Computed properties of Cd6Be2Se5Te3 (P3m1)

Cd6Be2Se5Te3 was built from Cd6Zn2Se5Te3 (P3m1; itself made from CdSe by substitution) by replacing Zn by Be.

VASP relaxed the cell in r2SCAN, with PBE PAW potentials (Be, Se, Cd, Te), a 450 eV cutoff, Gaussian smearing of 0.02 eV. That geometry also served for the hybrid HSE06 (VASP). A copy was also relaxed with PBEsol (VASP).

Computing times, on virtual CPUs of a shared AMD EPYC server
Method | k-points | One run
r2SCAN (VASP) | 7×7×1 | 3.8 min on 8 CPUs
PBEsol (VASP) | 7×7×1 | 3.1 min on 2 CPUs
HSE06 (VASP) | 4×4×1 | 4.1 min on 16 CPUs
One run is the wall time to compute the 16-atom cell from scratch, at fixed geometry with those k-points, plus any analysis of its bands, orbitals and charges, which differs between methods. Semilocal runs correct the energies, forces and stresses of HSE06 (VASP) for a coarse k-mesh, and a single run's time leaves them out.

A machine-learned potential finds that this structure, once disturbed, distorts and gains at least 14 meV per atom. Spin-orbit coupling is left out of the properties listed below, though the crystal holds Te. The HSE06 k-mesh is coarse, which can put its gap about 0.1 eV off.

Property | r2SCAN | HSE06 | PBEsol
Band gap (eV) | 0.55 | 0.94 | 0.06
Formation energy (eV/atom) | −0.607 | n/a | −0.437
Volume per atom (Å³) | 28.17 | n/a | 27.44
Harmonic-mean electron mass (m_e) | 0.119 | n/a | n/a

In r2SCAN the gap is direct; the valence edge is mainly Te p; the conduction edge is mainly Cd s and Se s. GAM in the program VASP disagrees on the volume per atom, giving 30.55 Å³.

At 0 K, the machine-learned potential PET-OMAD-S finds no imaginary vibration in a supercell of 64 atoms.

The crystal is trigonal (P3m1). Its primitive cell in fractional coordinates:
a, b, c = 4.274, 4.274, 28.49 Å; α, β, γ = 90°, 90°, 120°
Be 0 0 0.1215
Be 0 0 0.8846
Se 0 0 0.1995
Se 0.6667 0.3333 0.326
Se 0 0 0.736
Se 0 0 0.9617
Se 0.6667 0.3333 0.863
Cd 0.6667 0.3333 0.2335
Cd 0 0 0.3601
Cd 0.6667 0.3333 0.5025
Cd 0 0 0.644
Cd 0.6667 0.3333 0.7702
Cd 0.6667 0.3333 0.9957
Te 0.6667 0.3333 0.0946
Te 0 0 0.4585
Te 0.6667 0.3333 0.6002